Relaxed structures: Cr2Mn3Al

In Cr2Mn3Al, one Cr atom in 8 was replaced by V, Cu or Mo. All runs used one cell of 24 atoms, in which the atoms and the lattice relaxed.

Cr2Mn3Al (P4/mmm), relaxed in HSE12 (doubtful: the cells may be in different spin or electronic states, so their differences needn't come from the stated change):
{"group": "P4/mmm", "cell": {"a": 2.792, "c": 8.465}, "sites": [["Al", "1b", 0, 0, 0.5], ["Cr", "2g", 0, 0, 0.1698], ["Mn", "1c", 0.5, 0.5, 0], ["Mn", "2h", 0.5, 0.5, 0.3139]]}

V substituting for Cr in Cr2Mn3Al (P4/mmm), 1 in 8, relaxed in r2SCAN (doubtful: the cells may be in different spin or electronic states, so their differences needn't come from the stated change):
{"group": "I4mm", "cell": {"a": 5.632, "c": 17.081}, "sites": [["Al", "2a", 0, 0, 0.2498], ["Al", "2a", 0, 0, 0.75], ["Al", "4b", 0, 0.5, 0.25], ["Cr", "2a", 0, 0, 0.4158], ["Cr", "2a", 0, 0, 0.5844], ["Cr", "2a", 0, 0, 0.915], ["Cr", "4b", 0, 0.5, 0.0849], ["Cr", "4b", 0, 0.5, 0.4158], ["Mn", "8c", 0.2481, 0.2481, 0.6583], ["Mn", "8c", 0.2491, 0.2491, 0.4995], ["Mn", "8c", 0.25, 0.25, 0.8421], ["V", "2a", 0, 0, 0.0835]]}

V substituting for Cr in Cr2Mn3Al (P4/mmm), 1 in 8, relaxed in PBEsol (doubtful: the cells may be in different spin or electronic states, so their differences needn't come from the stated change):
{"group": "I4mm", "cell": {"a": 5.605, "c": 17.032}, "sites": [["Al", "2a", 0, 0, 0.2498], ["Al", "2a", 0, 0, 0.75], ["Al", "4b", 0, 0.5, 0.25], ["Cr", "2a", 0, 0, 0.4163], ["Cr", "2a", 0, 0, 0.5842], ["Cr", "2a", 0, 0, 0.9152], ["Cr", "4b", 0, 0.5, 0.0845], ["Cr", "4b", 0, 0.5, 0.4162], ["Mn", "8c", 0.2483, 0.2483, 0.6582], ["Mn", "8c", 0.2492, 0.2492, 0.4997], ["Mn", "8c", 0.25, 0.25, 0.8421], ["V", "2a", 0, 0, 0.0831]]}

Cu substituting for Cr in Cr2Mn3Al (P4/mmm), 1 in 8, spin-polarized, relaxed in r2SCAN (doubtful):
{"group": "I4mm", "cell": {"a": 6.142, "c": 17.995}, "sites": [["Al", "2a", 0, 0, 0.2504], ["Al", "2a", 0, 0, 0.7493], ["Al", "4b", 0, 0.5, 0.25], ["Cr", "2a", 0, 0, 0.417], ["Cr", "2a", 0, 0, 0.5844], ["Cr", "2a", 0, 0, 0.9152], ["Cr", "4b", 0, 0.5, 0.0843], ["Cr", "4b", 0, 0.5, 0.4161], ["Cu", "2a", 0, 0, 0.0831], ["Mn", "8c", 0.2479, 0.2479, 0.1635], ["Mn", "8c", 0.2487, 0.2487, 0.0003], ["Mn", "8c", 0.2497, 0.2497, 0.8362]]}

Cu substituting for Cr in Cr2Mn3Al (P4/mmm), 1 in 8, spin-polarized, relaxed in PBEsol (doubtful: the cells may be in different spin or electronic states, so their differences needn't come from the stated change):
{"group": "I4mm", "cell": {"a": 5.614, "c": 17.007}, "sites": [["Al", "2a", 0, 0, 0.2487], ["Al", "2a", 0, 0, 0.7519], ["Al", "4b", 0, 0.5, 0.2498], ["Cr", "2a", 0, 0, 0.4158], ["Cr", "2a", 0, 0, 0.5859], ["Cr", "2a", 0, 0, 0.9186], ["Cr", "4b", 0, 0.5, 0.0844], ["Cr", "4b", 0, 0.5, 0.4163], ["Cu", "2a", 0, 0, 0.0798], ["Mn", "8c", 0.2446, 0.2446, 0.499], ["Mn", "8c", 0.245, 0.245, 0.6586], ["Mn", "8c", 0.2496, 0.2496, 0.842]]}

Mo substituting for Cr in Cr2Mn3Al (P4/mmm), 1 in 8, relaxed in r2SCAN (doubtful: the cells may be in different spin or electronic states, so their differences needn't come from the stated change):
{"group": "I4mm", "cell": {"a": 5.659, "c": 17.134}, "sites": [["Al", "2a", 0, 0, 0.2507], ["Al", "2a", 0, 0, 0.7509], ["Al", "4b", 0, 0.5, 0.2505], ["Cr", "2a", 0, 0, 0.415], ["Cr", "2a", 0, 0, 0.5845], ["Cr", "2a", 0, 0, 0.9137], ["Cr", "4b", 0, 0.5, 0.0851], ["Cr", "4b", 0, 0.5, 0.4151], ["Mn", "8c", 0.246, 0.246, 0.6594], ["Mn", "8c", 0.2463, 0.2463, 0.4987], ["Mn", "8c", 0.2497, 0.2497, 0.842], ["Mo", "2a", 0, 0, 0.0832]]}

Mo substituting for Cr in Cr2Mn3Al (P4/mmm), 1 in 8, relaxed in PBEsol (doubtful: the cells may be in different spin or electronic states, so their differences needn't come from the stated change):
{"group": "I4mm", "cell": {"a": 5.633, "c": 17.079}, "sites": [["Al", "2a", 0, 0, 0.2506], ["Al", "2a", 0, 0, 0.7511], ["Al", "4b", 0, 0.5, 0.2505], ["Cr", "2a", 0, 0, 0.4155], ["Cr", "2a", 0, 0, 0.5844], ["Cr", "2a", 0, 0, 0.914], ["Cr", "4b", 0, 0.5, 0.0846], ["Cr", "4b", 0, 0.5, 0.4154], ["Mn", "8c", 0.2459, 0.2459, 0.6595], ["Mn", "8c", 0.2461, 0.2461, 0.4986], ["Mn", "8c", 0.2497, 0.2497, 0.8421], ["Mo", "2a", 0, 0, 0.0828]]}

Mo substituting for Cr in Cr2Mn3Al (P4/mmm), 1 in 8, relaxed in HSE06 (doubtful: the cells may be in different spin or electronic states, so their differences needn't come from the stated change):
{"group": "I4mm", "cell": {"a": 5.635, "c": 17.042}, "sites": [["Al", "2a", 0, 0, 0.2508], ["Al", "2a", 0, 0, 0.7508], ["Al", "4b", 0, 0.5, 0.2505], ["Cr", "2a", 0, 0, 0.4142], ["Cr", "2a", 0, 0, 0.5843], ["Cr", "2a", 0, 0, 0.9134], ["Cr", "4b", 0, 0.5, 0.0861], ["Cr", "4b", 0, 0.5, 0.4148], ["Mn", "8c", 0.2462, 0.2462, 0.6584], ["Mn", "8c", 0.2466, 0.2466, 0.4987], ["Mn", "8c", 0.2497, 0.2497, 0.8429], ["Mo", "2a", 0, 0, 0.0835]]}

Mo substituting for Cr in Cr2Mn3Al (P4/mmm), 1 in 8, relaxed in HSE12 (doubtful: the cells may be in different spin or electronic states, so their differences needn't come from the stated change):
{"group": "I4mm", "cell": {"a": 5.628, "c": 17.011}, "sites": [["Al", "2a", 0, 0, 0.2508], ["Al", "2a", 0, 0, 0.7509], ["Al", "4b", 0, 0.5, 0.2506], ["Cr", "2a", 0, 0, 0.4141], ["Cr", "2a", 0, 0, 0.5842], ["Cr", "2a", 0, 0, 0.9134], ["Cr", "4b", 0, 0.5, 0.0862], ["Cr", "4b", 0, 0.5, 0.4147], ["Mn", "8c", 0.2461, 0.2461, 0.6583], ["Mn", "8c", 0.2465, 0.2465, 0.4987], ["Mn", "8c", 0.2496, 0.2496, 0.843], ["Mo", "2a", 0, 0, 0.0834]]}
